Relaxed structures: BaAgZn2Ga

In BaAgZn2Ga at 2 GPa, every Ag atom was replaced by Pd, Au or Hg. Each began in the structure of BaAgZn2Ga, and the atoms and the lattice relaxed at 2 GPa within its symmetry.

BaAgZn2Ga (Imm2), at 2 GPa, relaxed in vdW-DF3-opt1 (Quantum ESPRESSO):
{"group": "Imm2", "cell": {"a": 4.598, "b": 4.646, "c": 9.933}, "sites": [["Ag", "2b", 0, 0.5, 0.7471], ["Ba", "2a", 0, 0, 0.9998], ["Ga", "2a", 0, 0, 0.6273], ["Zn", "2a", 0, 0, 0.3731], ["Zn", "2b", 0, 0.5, 0.2487]]}

BaAgZn2Ga (Imm2), at 2 GPa, relaxed in HISS+SOC (our DFT code):
{"group": "Imm2", "cell": {"a": 4.671, "b": 4.756, "c": 10.025}, "sites": [["Ag", "2b", 0, 0.5, 0.7453], ["Ba", "2a", 0, 0, 0.0003], ["Ga", "2a", 0, 0, 0.6299], ["Zn", "2a", 0, 0, 0.3754], ["Zn", "2b", 0, 0.5, 0.2452]]}

BaPdZn2Ga (Imm2), at 2 GPa, relaxed in r2SCAN (our DFT code):
{"group": "Imm2", "cell": {"a": 4.491, "b": 4.494, "c": 10.386}, "sites": [["Ba", "2a", 0, 0, 0.9994], ["Ga", "2a", 0, 0, 0.6337], ["Pd", "2b", 0, 0.5, 0.7477], ["Zn", "2a", 0, 0, 0.3673], ["Zn", "2b", 0, 0.5, 0.2481]]}

BaPdZn2Ga (Imm2), at 2 GPa, relaxed in PBEsol (our DFT code):
{"group": "Imm2", "cell": {"a": 4.441, "b": 4.457, "c": 10.223}, "sites": [["Ba", "2a", 0, 0, 0.0009], ["Ga", "2a", 0, 0, 0.3689], ["Pd", "2b", 0, 0.5, 0.7521], ["Zn", "2a", 0, 0, 0.6303], ["Zn", "2b", 0, 0.5, 0.2516]]}

BaPdZn2Ga (Imm2), at 2 GPa, relaxed in r2SCAN+SOC (our DFT code):
{"group": "Imm2", "cell": {"a": 4.49, "b": 4.492, "c": 10.388}, "sites": [["Ba", "2a", 0, 0, 0.9994], ["Ga", "2a", 0, 0, 0.6337], ["Pd", "2b", 0, 0.5, 0.7477], ["Zn", "2a", 0, 0, 0.3673], ["Zn", "2b", 0, 0.5, 0.2481]]}

BaPdZn2Ga (Imm2), at 2 GPa, relaxed in HISS+SOC (our DFT code):
{"group": "Imm2", "cell": {"a": 4.544, "b": 4.558, "c": 10.281}, "sites": [["Ba", "2a", 0, 0, 0.9998], ["Ga", "2a", 0, 0, 0.6353], ["Pd", "2b", 0, 0.5, 0.7467], ["Zn", "2a", 0, 0, 0.368], ["Zn", "2b", 0, 0.5, 0.2464]]}

BaAuZn2Ga (Imm2), at 2 GPa, relaxed in r2SCAN (our DFT code):
{"group": "Imm2", "cell": {"a": 4.626, "b": 4.67, "c": 10.047}, "sites": [["Au", "2b", 0, 0.5, 0.7459], ["Ba", "2a", 0, 0, 0], ["Ga", "2a", 0, 0, 0.6301], ["Zn", "2a", 0, 0, 0.3715], ["Zn", "2b", 0, 0.5, 0.2486]]}

BaAuZn2Ga (Imm2), at 2 GPa, relaxed in PBEsol (our DFT code):
{"group": "Imm2", "cell": {"a": 4.582, "b": 4.612, "c": 9.938}, "sites": [["Au", "2b", 0, 0.5, 0.7465], ["Ba", "2a", 0, 0, 0], ["Ga", "2a", 0, 0, 0.6285], ["Zn", "2a", 0, 0, 0.3719], ["Zn", "2b", 0, 0.5, 0.2492]]}

BaAuZn2Ga (Imm2), at 2 GPa, relaxed in r2SCAN+SOC (our DFT code):
{"group": "Imm2", "cell": {"a": 4.594, "b": 4.627, "c": 10.169}, "sites": [["Au", "2b", 0, 0.5, 0.7461], ["Ba", "2a", 0, 0, 0.9999], ["Ga", "2a", 0, 0, 0.6298], ["Zn", "2a", 0, 0, 0.3714], ["Zn", "2b", 0, 0.5, 0.2488]]}

BaAuZn2Ga (Imm2), at 2 GPa, relaxed in HISS+SOC (our DFT code):
{"group": "Imm2", "cell": {"a": 4.627, "b": 4.675, "c": 10.136}, "sites": [["Au", "2b", 0, 0.5, 0.7445], ["Ba", "2a", 0, 0, 0.0004], ["Ga", "2a", 0, 0, 0.6312], ["Zn", "2a", 0, 0, 0.373], ["Zn", "2b", 0, 0.5, 0.2471]]}

BaHgZn2Ga (Imm2), at 2 GPa, relaxed in r2SCAN (our DFT code):
{"group": "Imm2", "cell": {"a": 4.577, "b": 4.623, "c": 10.701}, "sites": [["Ba", "2a", 0, 0, 0.0002], ["Ga", "2a", 0, 0, 0.6191], ["Hg", "2b", 0, 0.5, 0.7505], ["Zn", "2a", 0, 0, 0.3802], ["Zn", "2b", 0, 0.5, 0.2461]]}

BaHgZn2Ga (Imm2), at 2 GPa, relaxed in PBEsol (our DFT code):
{"group": "Imm2", "cell": {"a": 4.526, "b": 4.559, "c": 10.611}, "sites": [["Ba", "2a", 0, 0, 0.0004], ["Ga", "2a", 0, 0, 0.6177], ["Hg", "2b", 0, 0.5, 0.7505], ["Zn", "2a", 0, 0, 0.3805], ["Zn", "2b", 0, 0.5, 0.2471]]}

BaHgZn2Ga (Imm2), at 2 GPa, relaxed in vdW-DF3-opt1 (Quantum ESPRESSO):
{"group": "Imm2", "cell": {"a": 4.551, "b": 4.586, "c": 10.586}, "sites": [["Ba", "2a", 0, 0, 0.0003], ["Ga", "2a", 0, 0, 0.6172], ["Hg", "2b", 0, 0.5, 0.7508], ["Zn", "2a", 0, 0, 0.3804], ["Zn", "2b", 0, 0.5, 0.2474]]}

BaHgZn2Ga (Imm2), at 2 GPa, relaxed in r2SCAN+SOC (our DFT code):
{"group": "Imm2", "cell": {"a": 4.567, "b": 4.602, "c": 10.707}, "sites": [["Ba", "2a", 0, 0, 0], ["Ga", "2a", 0, 0, 0.6194], ["Hg", "2b", 0, 0.5, 0.7506], ["Zn", "2a", 0, 0, 0.3797], ["Zn", "2b", 0, 0.5, 0.2463]]}

BaHgZn2Ga (Imm2), at 2 GPa, relaxed in HSE06 (our DFT code):
{"group": "Imm2", "cell": {"a": 4.603, "b": 4.65, "c": 10.829}, "sites": [["Ba", "2a", 0, 0, 0.0006], ["Ga", "2a", 0, 0, 0.6192], ["Hg", "2b", 0, 0.5, 0.7504], ["Zn", "2a", 0, 0, 0.3823], ["Zn", "2b", 0, 0.5, 0.2436]]}

BaHgZn2Ga (Imm2), at 2 GPa, relaxed in HISS+SOC (our DFT code):
{"group": "Imm2", "cell": {"a": 4.565, "b": 4.609, "c": 10.843}, "sites": [["Ba", "2a", 0, 0, 0.0004], ["Ga", "2a", 0, 0, 0.6198], ["Hg", "2b", 0, 0.5, 0.7497], ["Zn", "2a", 0, 0, 0.3823], ["Zn", "2b", 0, 0.5, 0.2439]]}
